Relaxed structures: Ta3Nb3Pt2

In Ta3Nb3Pt2, every Ta atom was replaced by V or Mo. Each began in the structure of Ta3Nb3Pt2, and the atoms and the lattice relaxed within its symmetry.

Ta3Nb3Pt2 (R32), relaxed in TM (VASP):
{"group": "R32", "cell": {"a": 7.28, "c": 8.923}, "sites": [["Nb", "9e", 0, 0.248, 0.5], ["Pt", "6c", 0, 0, 0.2451], ["Ta", "9d", 0, 0.7482, 0]]}

Mo3Nb3Pt2 (R32), relaxed in TM (VASP):
{"group": "R32", "cell": {"a": 7.151, "c": 8.8}, "sites": [["Mo", "9d", 0, 0.7583, 0], ["Nb", "9e", 0, 0.257, 0.5], ["Pt", "6c", 0, 0, 0.2587]]}

V3Nb3Pt2 (R32), held on the lattice of Ta3Nb3Pt2, spin-polarized, relaxed in r2SCAN (our DFT code):
{"group": "R32", "cell": {"a": 7.304, "c": 8.964}, "sites": [["Nb", "9e", 0, 0.2591, 0.5], ["Pt", "6c", 0, 0, 0.2532], ["V", "9d", 0, 0.7609, 0]]}

V3Nb3Pt2 (R32), held on the lattice of Ta3Nb3Pt2, spin-polarized, relaxed in PBEsol (our DFT code):
{"group": "R32", "cell": {"a": 7.259, "c": 8.897}, "sites": [["Nb", "9e", 0, 0.2555, 0.5], ["Pt", "6c", 0, 0, 0.2486], ["V", "9d", 0, 0.7579, 0]]}
